Crystal record: Zr2Ti3RuN6 (C2/m)

The starting structure is that of ZrTiN2 (R-3m), with 1/3 of the Zr replaced by Ru in one ordered arrangement.

How was it computed?
The geometry is from r2SCAN (our DFT code, 500 eV cutoff) under symmetry constraints. Values from PBEsol (our DFT code), the machine-learned potential PET-OMat-S and the hybrid HSE06 (our DFT code) follow a separate relaxation.

Computing times, on virtual CPUs of a shared AMD EPYC server
Method | k-points | One run
r2SCAN (our DFT code) | 8×8×7 | 94 s on 1 CPU
r2SCAN (VASP) | 8×8×7 | not given
PBEsol (our DFT code) | 8×8×7 | 66 s on 1 CPU
SCAN (VASP) | 8×8×7 | not given
mBEEF (VASP) | 8×8×7 | not given
HSE06 (our DFT code) | 8×8×7 | 65 s on 8 CPUs
PET-OMat-S | n/a | under 1 s on 1 CPU
One run is the wall time to compute the 12-atom cell from scratch, at fixed geometry with those k-points, plus any analysis of its bands, orbitals and charges, which differs between methods.

HSE06 tends to make a metal's bands too wide and its moments too large, so a GGA is often nearer to measurement. The density of states is a broadened average over interpolated bands, and can be 20% or more from the value at the Fermi level itself.

Where are the atoms?
The crystal is monoclinic, C2/m (No. 12), with a = 5.346 Å, b = 9.243 Å, c = 5.382 Å, β = 109.1°. Its sites are N 4i (0.740, 0, 0.238), 8j (0.247, 0.165, 0.233); Ti 2a (0, 0, 0), 4g (0, 0.347, 0); Zr 4h (0, 0.167, 1/2); Ru 2d (0, 1/2, 1/2).

What does the calculation predict?
Property | r2SCAN | PBEsol | PET-OMat-S | HSE06
Formation energy (eV/atom) | −1.493 | −1.459 | −1.366 | −1.424
Bulk modulus (GPa) | n/a | 279 | 246 | n/a
Density of states within 0.4 eV of E_F (states/eV per atom) | 0.53 | 0.59 | n/a | 0.28
Shear modulus (GPa) | n/a | 130 | 118 | n/a

What is known of its stability?
At 0 K, PBEsol finds no imaginary vibration at the zone centre, though HSE06 finds it unstable, with imaginary vibration at the zone centre (down to 78i cm⁻¹).